In3NAsSb (Cm)

In3NAsSb was built from In3PAsSb (Cm; itself made from InAs by substitution) by replacing P by N.

The geometry is from r2SCAN (VASP, 520 eV cutoff) under symmetry constraints. Values from PBEsol (VASP) and the machine-learned potential PET-MAD-S 1.6 follow a separate relaxation.

Computing times, on virtual CPUs of a shared Intel Xeon server
Method | k-points | One run
r2SCAN (VASP) | 8×4×8 | 4.1 min on 16 CPUs
PBEsol (VASP) | 8×4×8 | 3.7 min on 8 CPUs
LAK (VASP) | 8×4×8 | 7.7 min on 12 CPUs
PET-MAD-S 1.6 | n/a | under 1 s on 1 CPU
One run is the wall time to compute the 12-atom cell from scratch, at fixed geometry with those k-points, plus any analysis of its bands, orbitals and charges, which differs between methods.

The density of states is a broadened average over interpolated bands, and can be 20% or more from the value at the Fermi level itself.

Formation energy (eV/atom): r2SCAN gives −0.032, PBEsol gives 0.094, PET-MAD-S 1.6 gives −0.033
Volume per atom (Å³): r2SCAN gives 25.38, PBEsol gives 24.94, PET-MAD-S 1.6 gives 25.19
Bulk modulus (GPa): PET-MAD-S 1.6 gives 62
Density of states within 0.4 eV of E_F (states/eV per atom): r2SCAN gives 0.15, PBEsol gives 0.21

It has no band gap in r2SCAN. Local-orbital vdW-DF in the program SIESTA disagrees on the volume per atom, giving 28.10 Å³.

At 0 K, PET-MAD-S 1.6 finds no imaginary vibration in a supercell of 24 atoms.

The crystal is monoclinic, Cm (No. 8), with a = 18.052 Å, b = 4.097 Å, c = 8.439 Å, β = 102.6°. Its sites are N 2a (0.6753, 0, 0.861), 2a (0.3303, 0, 0.137); As 2a (0.0004, 0, 0.990), 2a (0.3270, 0, 0.672); In 2a (0.4099, 0, 0.970), 2a (0.7389, 0, 0.667), 2a (0.1123, 0, 0.831), 2a (0.0765, 0, 0.281), 2a (0.3881, 0, 0.400), 2a (0.7657, 0, 0.091); Sb 2a (0.6803, 0, 0.333), 2a (0.9953, 0, 0.518).